Relaxed structures: HgBi2F8

In HgBi2F8, a fraction x of the Bi atoms was replaced by Sb. Every composition used one cell of 11 atoms with 2 of these sites, and the atoms and the lattice relaxed.

HgBi2F8 (C2/m), relaxed in r2SCAN:
{"group": "C2/m", "cell": {"a": 10.571, "b": 7.405, "c": 4.636, "beta": 109.88}, "sites": [["Bi", "4i", 0.1739, 0.5, 0.3556], ["F", "4i", 0.0853, 0.5, 0.8423], ["F", "4i", 0.1352, 0, 0.6983], ["F", "8j", 0.1693, 0.1983, 0.2369], ["Hg", "2a", 0, 0, 0]]}

HgBi2F8 (C2/m), relaxed in r2SCAN+SOC:
{"group": "C2/m", "cell": {"a": 10.584, "b": 7.416, "c": 4.703, "beta": 110.25}, "sites": [["Bi", "4i", 0.1733, 0.5, 0.3496], ["F", "4i", 0.0874, 0.5, 0.8518], ["F", "4i", 0.1375, 0, 0.7031], ["F", "8j", 0.1666, 0.1987, 0.2384], ["Hg", "2a", 0, 0, 0]]}

HgBiSbF8 (Cm), relaxed in PBEsol (doubtful: two programs disagree under PBEsol):
{"group": "Cm", "cell": {"a": 10.579, "b": 7.364, "c": 4.792, "beta": 110.91}, "sites": [["Bi", "2a", 0.3285, 0, 0.6653], ["F", "2a", 0.0842, 0.5, 0.8821], ["F", "2a", 0.1326, 0, 0.6917], ["F", "2a", 0.3462, 0.5, 0.2684], ["F", "2a", 0.4056, 0, 0.1515], ["F", "4b", 0.1677, 0.208, 0.2418], ["F", "4b", 0.3441, 0.3033, 0.7562], ["Hg", "2a", 0.0058, 0, 0.0105], ["Sb", "2a", 0.1737, 0.5, 0.3344]]}

HgBiSbF8 (Cm), relaxed in r2SCAN+SOC:
{"group": "Cm", "cell": {"a": 10.471, "b": 7.321, "c": 4.908, "beta": 109.98}, "sites": [["Bi", "2a", 0.3297, 0, 0.6666], ["F", "2a", 0.0909, 0.5, 0.8983], ["F", "2a", 0.1331, 0, 0.6901], ["F", "2a", 0.3477, 0.5, 0.2778], ["F", "2a", 0.3979, 0, 0.1272], ["F", "4b", 0.1672, 0.2097, 0.2408], ["F", "4b", 0.3446, 0.3023, 0.76], ["Hg", "2a", 0.0057, 0, 0.0096], ["Sb", "2a", 0.1714, 0.5, 0.329]]}

HgSb2F8 (C2/m), relaxed in PBEsol (doubtful: two programs disagree under PBEsol):
{"group": "C2/m", "cell": {"a": 10.227, "b": 7.23, "c": 5.202, "beta": 110.31}, "sites": [["F", "4i", 0.099, 0.5, 0.903], ["F", "4i", 0.1442, 0, 0.7106], ["F", "8j", 0.16, 0.2063, 0.2424], ["Hg", "2a", 0, 0, 0], ["Sb", "4i", 0.1673, 0.5, 0.3112]]}
